Crystal record: Ba2CoB2O6 (C2/m)

The starting structure is that of Ba2CdB2O6 (C2/m), with Cd replaced by Co.

VASP relaxed the atoms and the lattice in PBE+U, with PBE PAW potentials (B, O, Co, Ba_sv_GW), a 520 eV cutoff, Gaussian smearing of 0.05 eV, U = 3.32 eV on Co d and 4×4×3 k-points along the computed cell's own vectors. r2SCAN was run once at that geometry, with no U, from the same starting spins. The spins are collinear and spin–orbit coupling is left out, so no moment has an orbital part. An atom's moment is the part within a sphere round it, so the atoms' moments needn't add up to the cell's. In a test, such moments on V to Ni lay typically 0.2 to 0.4 μB from measured ordered moments. In a test, a search of spin orders like the one below ended with antiparallel spins for three in four known antiferromagnets, and with parallel ones for seven in eight ferromagnets.

Computing times, on virtual CPUs of a shared Intel Xeon server
Method | k-points | Work | Runs | Total CPU time
PBE+U (VASP) | 4×4×3 | 1 cell of 22 atoms, relaxed | 11 | 8.8 h
r2SCAN (VASP) | 4×4×3 | 1 cell of 22 atoms, fixed geometry | 1 | 2.1 h
A total includes any relaxation, mostly from another method's geometry, and further runs for band edges, spin states, other properties or references, whose cells and meshes can differ.

The PBE+U formation energy is against the pure elements, each relaxed by the same method but with no U on Co. It includes the fitted corrections of Wang et al. (2021) that the Materials Project uses: −0.687 eV for each O and −1.638 eV for each Co. In a test on known compounds, such values lay typically 0.05 eV per atom from measured enthalpies, and over 0.18 in one case of ten. It doesn't show whether the crystal is stable against other compounds.

The crystal is monoclinic (C2/m). Its 22-atom cell in POSCAR format:
Ba2CoB2O6
1.0
-4.8021 2.6373 -0.0692
-1.781 -2.6373 -5.6813
-3.0211 -5.2746 5.6121
B O Co Ba
4 12 2 4
Direct
0.4645 0.6707 0.8969
0.5355 0.3293 0.1031
0.9645 0.1707 0.3969
0.0355 0.8293 0.6031
0.4694 0.505 0.7536
0.2408 0.7336 0.9822
0.5306 0.495 0.2464
0.7592 0.2664 0.0178
0.6756 0.7704 0.9526
0.3244 0.2296 0.0474
0.9694 0.005 0.2536
0.7408 0.2336 0.4822
0.0306 0.995 0.7464
0.2592 0.7664 0.5178
0.1756 0.2704 0.4526
0.8244 0.7296 0.5474
0 0 0
0.5 0.5 0.5
0.9768 0.4475 0.7647
0.0232 0.5525 0.2353
0.4768 0.9475 0.2647
0.5232 0.0525 0.7353

Spin moments in μB, in the same order of atoms:
PBE+U: 0.00 0.00 0.00 0.00 −0.03 0.03 −0.03 0.03 0.02 0.02 0.03 −0.03 0.03 −0.03 −0.02 −0.02 2.74 −2.74 0.00 0.00 0.00 0.00
r2SCAN: 0.00 0.00 0.00 0.00 −0.04 0.04 −0.04 0.04 0.02 0.02 0.04 −0.04 0.04 −0.04 −0.02 −0.02 2.70 −2.70 0.00 0.00 0.00 0.00

Property | Method and value
Net spin moment of the 22-atom cell | PBE+U gives 0.00 μB, r2SCAN gives 0.00 μB
Formation energy | PBE+U gives −2.808 eV/atom
Volume | PBE+U gives 13.02 Å³ per atom

In PBE+U the state given has antiparallel spins that cancel, and a gap at the computed k-points. Its spins started with sizes of 4 μB on Co. The cell was doubled to hold this order. The crystal was first relaxed from a start with parallel spins, and two other patterns of signs were then tried at that geometry. The lower lay 6 meV per atom of Co below the first state, so it was relaxed in its turn and is the one given. The first had parallel spins, with a net moment of 6.00 μB for this cell. So small a difference leaves the true order open. The relaxation kept the symmetry of the atoms and their starting spins. Any distortions of under 0.02 Å were then averaged out.